Relaxed structures: YPtPdIn

In YPtPdIn, every Pt atom was replaced by Cu or Rh. Each began in the structure of YPtPdIn, and the atoms and the lattice relaxed within its symmetry.

YPtPdIn (F-43m), relaxed in LDA (GPAW):
{"group": "F-43m", "cell": {"a": 6.627}, "sites": [["In", "4b", 0, 0, 0.5], ["Pd", "4c", 0.25, 0.25, 0.25], ["Pt", "4d", 0.25, 0.25, 0.75], ["Y", "4a", 0, 0, 0]]}

YPtPdIn (F-43m), relaxed in BEEF-vdW (VASP):
{"group": "F-43m", "cell": {"a": 6.841}, "sites": [["In", "4b", 0, 0, 0.5], ["Pd", "4c", 0.25, 0.25, 0.25], ["Pt", "4d", 0.25, 0.25, 0.75], ["Y", "4a", 0, 0, 0]]}

YCuPdIn (F-43m), relaxed in PBEsol (our DFT code):
{"group": "F-43m", "cell": {"a": 6.636}, "sites": [["Cu", "4d", 0.25, 0.25, 0.75], ["In", "4b", 0, 0, 0.5], ["Pd", "4c", 0.25, 0.25, 0.25], ["Y", "4a", 0, 0, 0]]}

YCuPdIn (F-43m), relaxed in LDA (GPAW):
{"group": "F-43m", "cell": {"a": 6.556}, "sites": [["Cu", "4d", 0.25, 0.25, 0.75], ["In", "4b", 0, 0, 0.5], ["Pd", "4c", 0.25, 0.25, 0.25], ["Y", "4a", 0, 0, 0]]}

YCuPdIn (F-43m), relaxed in BEEF-vdW (VASP):
{"group": "F-43m", "cell": {"a": 6.792}, "sites": [["Cu", "4d", 0.25, 0.25, 0.75], ["In", "4b", 0, 0, 0.5], ["Pd", "4c", 0.25, 0.25, 0.25], ["Y", "4a", 0, 0, 0]]}

YCuPdIn (F-43m), relaxed in HSE06 (our DFT code):
{"group": "F-43m", "cell": {"a": 6.721}, "sites": [["Cu", "4d", 0.25, 0.25, 0.75], ["In", "4b", 0, 0, 0.5], ["Pd", "4c", 0.25, 0.25, 0.25], ["Y", "4a", 0, 0, 0]]}

YRhPdIn (F-43m), relaxed in LDA (GPAW):
{"group": "F-43m", "cell": {"a": 6.56}, "sites": [["In", "4b", 0, 0, 0.5], ["Pd", "4c", 0.25, 0.25, 0.25], ["Rh", "4d", 0.25, 0.25, 0.75], ["Y", "4a", 0, 0, 0]]}

YRhPdIn (F-43m), relaxed in BEEF-vdW (VASP):
{"group": "F-43m", "cell": {"a": 6.77}, "sites": [["In", "4b", 0, 0, 0.5], ["Pd", "4c", 0.25, 0.25, 0.25], ["Rh", "4d", 0.25, 0.25, 0.75], ["Y", "4a", 0, 0, 0]]}

YCuPdIn (F-43m), held on the lattice of YPtPdIn, relaxed in r2SCAN (our DFT code):
{"group": "F-43m", "cell": {"a": 6.752}, "sites": [["Cu", "4d", 0.25, 0.25, 0.75], ["In", "4b", 0, 0, 0.5], ["Pd", "4c", 0.25, 0.25, 0.25], ["Y", "4a", 0, 0, 0]]}

YCuPdIn (F-43m), held on the lattice of YPtPdIn, relaxed in PBEsol (our DFT code):
{"group": "F-43m", "cell": {"a": 6.696}, "sites": [["Cu", "4d", 0.25, 0.25, 0.75], ["In", "4b", 0, 0, 0.5], ["Pd", "4c", 0.25, 0.25, 0.25], ["Y", "4a", 0, 0, 0]]}

YCuPdIn (F-43m), held on the lattice of YPtPdIn, relaxed in LDA (GPAW):
{"group": "F-43m", "cell": {"a": 6.628}, "sites": [["Cu", "4d", 0.25, 0.25, 0.75], ["In", "4b", 0, 0, 0.5], ["Pd", "4c", 0.25, 0.25, 0.25], ["Y", "4a", 0, 0, 0]]}

YCuPdIn (F-43m), held on the lattice of YPtPdIn, relaxed in BEEF-vdW (VASP):
{"group": "F-43m", "cell": {"a": 6.841}, "sites": [["Cu", "4d", 0.25, 0.25, 0.75], ["In", "4b", 0, 0, 0.5], ["Pd", "4c", 0.25, 0.25, 0.25], ["Y", "4a", 0, 0, 0]]}

YCuPdIn (F-43m), held on the lattice of YPtPdIn, relaxed in HSE06 (our DFT code):
{"group": "F-43m", "cell": {"a": 6.758}, "sites": [["Cu", "4d", 0.25, 0.25, 0.75], ["In", "4b", 0, 0, 0.5], ["Pd", "4c", 0.25, 0.25, 0.25], ["Y", "4a", 0, 0, 0]]}
